Relaxed structures: WMoSeTe3

The amount of Bi in WMoSeTe3 was varied, by putting it in place of one Te atom (site 3 of 6) in cells of 24 and 12 atoms. In each cell the atoms and the lattice relaxed.

WMoSeTe3 (Pm), relaxed in r2SCAN+D3(BJ) (VASP):
{"group": "Pm", "cell": {"a": 6.202, "b": 3.436, "c": 14.12, "beta": 94.39}, "sites": [["Mo", "1a", 0.693, 0, 0.4988], ["Mo", "1b", 0.3379, 0.5, 0.5134], ["Se", "1a", 0.4557, 0, 0.6368], ["Se", "1b", 0.392, 0.5, 0.9035], ["Te", "1a", 0.0673, 0, 0.4007], ["Te", "1a", 0.579, 0, 0.1023], ["Te", "1a", 0.8773, 0, 0.8462], ["Te", "1b", 0.0917, 0.5, 0.1404], ["Te", "1b", 0.5694, 0.5, 0.3588], ["Te", "1b", 0.9622, 0.5, 0.6123], ["W", "1a", 0.1727, 0, 0.9996], ["W", "1b", 0.8017, 0.5, 0.9872]]}

WMoSeTe3 (Pm), relaxed in rev-vdW-DF2 (VASP):
{"group": "Pm", "cell": {"a": 6.215, "b": 3.437, "c": 14.077, "beta": 94.24}, "sites": [["Mo", "1a", 0.6928, 0, 0.4989], ["Mo", "1b", 0.3384, 0.5, 0.5139], ["Se", "1a", 0.4562, 0, 0.639], ["Se", "1b", 0.393, 0.5, 0.9023], ["Te", "1a", 0.0678, 0, 0.4001], ["Te", "1a", 0.5783, 0, 0.1031], ["Te", "1a", 0.8787, 0, 0.8438], ["Te", "1b", 0.0899, 0.5, 0.1425], ["Te", "1b", 0.5692, 0.5, 0.357], ["Te", "1b", 0.9619, 0.5, 0.613], ["W", "1a", 0.1719, 0, 0.9996], ["W", "1b", 0.8019, 0.5, 0.9867]]}

Bi substituting for Te (site 3 of 6) in WMoSeTe3 (Pm), 8.33% Bi, relaxed in r2SCAN+D3(BJ) (VASP):
24
Lattice="0 -6.8211 0 6.2116 -3.4106 -0.1076 -0.78 3.4106 14.135" pbc="T T T"
Te 3.488 -6.823 1.358
Te 3.488 -3.409 1.358
Te 0.413 -1.705 1.956
Bi 0.437 -5.116 2.15
Te 3.298 -5.116 5.018
Te 3.288 -1.705 5.02
Te 0.136 -3.406 5.674
Te 0.136 -0.005 5.674
Mo 3.948 -6.82 6.99
Mo 3.948 -3.411 6.99
Mo 1.726 -5.116 7.223
Mo 1.731 -1.705 7.233
Te 5.529 -5.116 8.561
Te 5.531 -1.705 8.557
Se 2.358 -3.414 8.96
Se 2.358 0.003 8.96
Te 4.757 -6.823 11.834
Te 4.757 -3.409 11.834
Se 1.697 -1.705 12.714
Se 1.693 1.705 12.712
W 4.195 -5.116 13.845
W 4.178 -1.705 13.849
W 0.264 -3.406 14.064
W 0.264 -0.005 14.064

Bi substituting for Te (site 3 of 6) in WMoSeTe3 (Pm), 8.33% Bi, relaxed in rev-vdW-DF2 (VASP):
24
Lattice="0 -6.8225 0 6.2263 -3.4112 -0.1103 -0.7888 3.4112 14.0947" pbc="T T T"
Te 3.512 -6.825 1.361
Te 3.512 -3.409 1.361
Te 0.427 -1.706 1.977
Bi 0.446 -5.117 2.177
Te 3.278 -5.117 4.978
Te 3.267 -1.706 4.982
Te 0.111 -3.406 5.651
Te 0.111 -0.005 5.651
Mo 3.932 -6.82 6.971
Mo 3.932 -3.413 6.971
Mo 1.711 -5.117 7.208
Mo 1.717 -1.706 7.219
Te 5.523 -5.117 8.545
Te 5.525 -1.706 8.54
Se 2.349 -3.415 8.965
Se 2.349 0.004 8.965
Te 4.788 -6.825 11.762
Te 4.788 -3.409 11.762
Se 1.719 -1.706 12.656
Se 1.714 1.706 12.658
W 4.22 -5.117 13.794
W 4.2 -1.706 13.799
W 0.271 -3.402 14.025
W 0.271 -0.009 14.025

Bi substituting for Te (site 3 of 6) in WMoSeTe3 (Pm), 16.7% Bi, relaxed in r2SCAN+D3(BJ) (VASP):
12
Lattice="0 -3.3766 0 -6.2086 0 0.1541 0.8769 0 -14.2978" pbc="T T T"
Te -1.816 0 -12.805
Bi -4.883 -1.688 -11.993
Te -2.115 -1.688 -9.077
Te -5.277 0 -8.402
Mo -1.444 0 -7.1
Mo -3.665 -1.688 -6.854
Te 0.156 -1.688 -5.529
Se -3.02 0 -5.118
Te -0.671 0 -2.226
Se -3.733 -1.688 -1.319
W -1.235 -1.688 -0.187
W -5.163 0 0.045

Bi substituting for Te (site 3 of 6) in WMoSeTe3 (Pm), 16.7% Bi, relaxed in rev-vdW-DF2 (VASP):
12
Lattice="0 -3.3737 0 -6.2271 0 0.1569 0.8861 0 -14.2915" pbc="T T T"
Te -1.818 0 -12.793
Bi -4.9 -1.687 -11.959
Te -2.128 -1.687 -9.09
Te -5.295 0 -8.401
Mo -1.448 0 -7.093
Mo -3.673 -1.687 -6.843
Te 0.162 -1.687 -5.515
Se -3.021 0 -5.088
Te -0.661 0 -2.257
Se -3.736 -1.687 -1.333
W -1.231 -1.687 -0.195
W -5.181 0 0.05
